Computed properties of Ba3In2Sn3 (Cmcm)

The starting structure is a calculated one from the Alexandria database (agm003330715).

We optimised the atoms and lattice with plane-wave r2SCAN in our DFT code, keeping the symmetry. We then ran v2-sregTM (VASP) on the result. For comparison we relaxed it with PBEsol (our DFT code) and the machine-learned potential PET-MAD-S 1.6.

Computing times, on virtual CPUs of a shared AMD EPYC server
Method | k-points | One run
r2SCAN (our DFT code) | 6×6×2 | 91 s on 2 CPUs
r2SCAN (VASP) | 6×6×2 | not given
PBEsol (our DFT code) | 6×6×2 | 2.1 min on 1 CPU
v2-sregTM (VASP) | 6×6×2 | not given
r2SCAN+SOC (our DFT code) | 6×6×2 | 2.7 min on 6 CPUs
HSE12s (our DFT code) | 6×6×2 | 2.3 min on 12 CPUs
HSE06 (our DFT code) | 6×6×2 | 1.8 min on 12 CPUs
PET-MAD-S 1.6 | n/a | under 1 s on 1 CPU
One run is the wall time to compute the 16-atom cell from scratch, at fixed geometry with those k-points, plus any analysis of its bands, orbitals and charges, which differs between methods.

v2-sregTM is a simplified and regularised form of Tao and Mo's meta-GGA. The density of states is a broadened average over interpolated bands, and can be 20% or more from the value at the Fermi level itself.

data_Ba3In2Sn3
_symmetry_space_group_name_H-M 'Cmcm'
_symmetry_Int_Tables_number 63
_cell_length_a 5.015
_cell_length_b 13.22
_cell_length_c 16.923
_cell_angle_alpha 90
_cell_angle_beta 90
_cell_angle_gamma 90
loop_
_atom_site_label
_atom_site_fract_x
_atom_site_fract_y
_atom_site_fract_z
In1 0 0.2609 0.0974
Sn1 0 0.1369 0.25
Sn2 0 0.1308 0.5473
Ba1 0 0.1572 0.75
Ba2 0 0.5675 0.1064

Method | Formation energy (eV/atom) | Bulk modulus (GPa) | Density of states within 0.4 eV of E_F (states/eV per atom) | Shear modulus (GPa)
r2SCAN | −0.697 | n/a | 0.34 | n/a
PBEsol | −0.633 | 34 | 0.44 | 20
PET-MAD-S 1.6 | −0.716 | 31 | n/a | 16
v2-sregTM | n/a | n/a | 0.41 | n/a

At 0 K, PBEsol finds no imaginary vibration at the zone centre.